Relaxed structures: WTiSi2

In WTiSi2, every W atom was replaced by Nb or Mo. Each began in the structure of WTiSi2, and the atoms and the lattice relaxed within its symmetry.

WTiSi2 (P-6m2), relaxed in PW91 (ABINIT):
{"group": "P-6m2", "cell": {"a": 2.978, "c": 7.849}, "sites": [["Si", "2h", "1/3", "2/3", 0.2556], ["Ti", "1e", "2/3", "1/3", 0], ["W", "1f", "2/3", "1/3", 0.5]]}

WTiSi2 (P-6m2), relaxed in SCAN (VASP):
{"group": "P-6m2", "cell": {"a": 2.939, "c": 7.842}, "sites": [["Si", "2h", "1/3", "2/3", 0.2574], ["Ti", "1e", "2/3", "1/3", 0], ["W", "1f", "2/3", "1/3", 0.5]]}

NbTiSi2 (P-6m2), relaxed in SCAN (VASP):
{"group": "P-6m2", "cell": {"a": 2.921, "c": 8.331}, "sites": [["Nb", "1f", "2/3", "1/3", 0.5], ["Si", "2h", "1/3", "2/3", 0.2472], ["Ti", "1e", "2/3", "1/3", 0]]}

MoTiSi2 (P-6m2), relaxed in PBE (GPAW):
{"group": "P-6m2", "cell": {"a": 2.962, "c": 7.887}, "sites": [["Mo", "1f", "2/3", "1/3", 0.5], ["Si", "2h", "1/3", "2/3", 0.2577], ["Ti", "1e", "2/3", "1/3", 0]]}

MoTiSi2 (P-6m2), relaxed in PW91 (ABINIT):
{"group": "P-6m2", "cell": {"a": 2.98, "c": 7.834}, "sites": [["Mo", "1f", "2/3", "1/3", 0.5], ["Si", "2h", "1/3", "2/3", 0.2579], ["Ti", "1e", "2/3", "1/3", 0]]}

MoTiSi2 (P-6m2), relaxed in SCAN (VASP):
{"group": "P-6m2", "cell": {"a": 2.951, "c": 7.826}, "sites": [["Mo", "1f", "2/3", "1/3", 0.5], ["Si", "2h", "1/3", "2/3", 0.2589], ["Ti", "1e", "2/3", "1/3", 0]]}
